Relaxed structures: Al2B6N5P3

In Al2B6N5P3, every Al atom was replaced by Ga or In. Each began in the structure of Al2B6N5P3, and the atoms and the lattice relaxed within its symmetry.

Al2B6N5P3 (P3m1), relaxed in HSE06:
{"group": "P3m1", "cell": {"a": 2.941, "c": 19.679}, "sites": [["Al", "1a", 0, 0, 0.7656], ["Al", "1c", "2/3", "1/3", 0.6354], ["B", "1a", 0, 0, 0.0186], ["B", "1a", 0, 0, 0.2293], ["B", "1a", 0, 0, 0.4745], ["B", "1c", "2/3", "1/3", 0.1225], ["B", "1c", "2/3", "1/3", 0.3686], ["B", "1c", "2/3", "1/3", 0.8788], ["N", "1a", 0, 0, 0.1486], ["N", "1a", 0, 0, 0.3937], ["N", "1a", 0, 0, 0.6702], ["N", "1c", "2/3", "1/3", 0.0437], ["N", "1c", "2/3", "1/3", 0.799], ["P", "1a", 0, 0, 0.9186], ["P", "1c", "2/3", "1/3", 0.2686], ["P", "1c", "2/3", "1/3", 0.5143]]}

Ga2B6N5P3 (P3m1), unstable to distortion according to a learned potential, relaxed in HSE06:
{"group": "P3m1", "cell": {"a": 2.964, "c": 19.832}, "sites": [["B", "1a", 0, 0, 0.0202], ["B", "1a", 0, 0, 0.2294], ["B", "1a", 0, 0, 0.4724], ["B", "1c", "2/3", "1/3", 0.1231], ["B", "1c", "2/3", "1/3", 0.367], ["B", "1c", "2/3", "1/3", 0.8823], ["Ga", "1a", 0, 0, 0.7656], ["Ga", "1c", "2/3", "1/3", 0.6298], ["N", "1a", 0, 0, 0.1495], ["N", "1a", 0, 0, 0.3924], ["N", "1a", 0, 0, 0.6688], ["N", "1c", "2/3", "1/3", 0.0454], ["N", "1c", "2/3", "1/3", 0.8036], ["P", "1a", 0, 0, 0.9212], ["P", "1c", "2/3", "1/3", 0.268], ["P", "1c", "2/3", "1/3", 0.5112]]}

In2B6N5P3 (P3m1), unstable to distortion according to a learned potential, relaxed in HSE06:
{"group": "P3m1", "cell": {"a": 3.038, "c": 20.687}, "sites": [["B", "1a", 0, 0, 0.0268], ["B", "1a", 0, 0, 0.2275], ["B", "1a", 0, 0, 0.4596], ["B", "1c", "2/3", "1/3", 0.1251], ["B", "1c", "2/3", "1/3", 0.3582], ["B", "1c", "2/3", "1/3", 0.8947], ["In", "1a", 0, 0, 0.7706], ["In", "1c", "2/3", "1/3", 0.6184], ["N", "1a", 0, 0, 0.1511], ["N", "1a", 0, 0, 0.383], ["N", "1a", 0, 0, 0.6704], ["N", "1c", "2/3", "1/3", 0.0513], ["N", "1c", "2/3", "1/3", 0.8219], ["P", "1a", 0, 0, 0.9323], ["P", "1c", "2/3", "1/3", 0.2637], ["P", "1c", "2/3", "1/3", 0.4955]]}

Ga2B6N5P3 (P3m1), held on the lattice of Al2B6N5P3, relaxed in HSE06:
{"group": "P3m1", "cell": {"a": 2.941, "c": 19.678}, "sites": [["B", "1a", 0, 0, 0.0203], ["B", "1a", 0, 0, 0.2294], ["B", "1a", 0, 0, 0.4724], ["B", "1c", "2/3", "1/3", 0.1233], ["B", "1c", "2/3", "1/3", 0.3672], ["B", "1c", "2/3", "1/3", 0.8823], ["Ga", "1a", 0, 0, 0.7654], ["Ga", "1c", "2/3", "1/3", 0.6294], ["N", "1a", 0, 0, 0.1495], ["N", "1a", 0, 0, 0.3923], ["N", "1a", 0, 0, 0.6687], ["N", "1c", "2/3", "1/3", 0.0453], ["N", "1c", "2/3", "1/3", 0.8036], ["P", "1a", 0, 0, 0.9214], ["P", "1c", "2/3", "1/3", 0.2683], ["P", "1c", "2/3", "1/3", 0.5114]]}
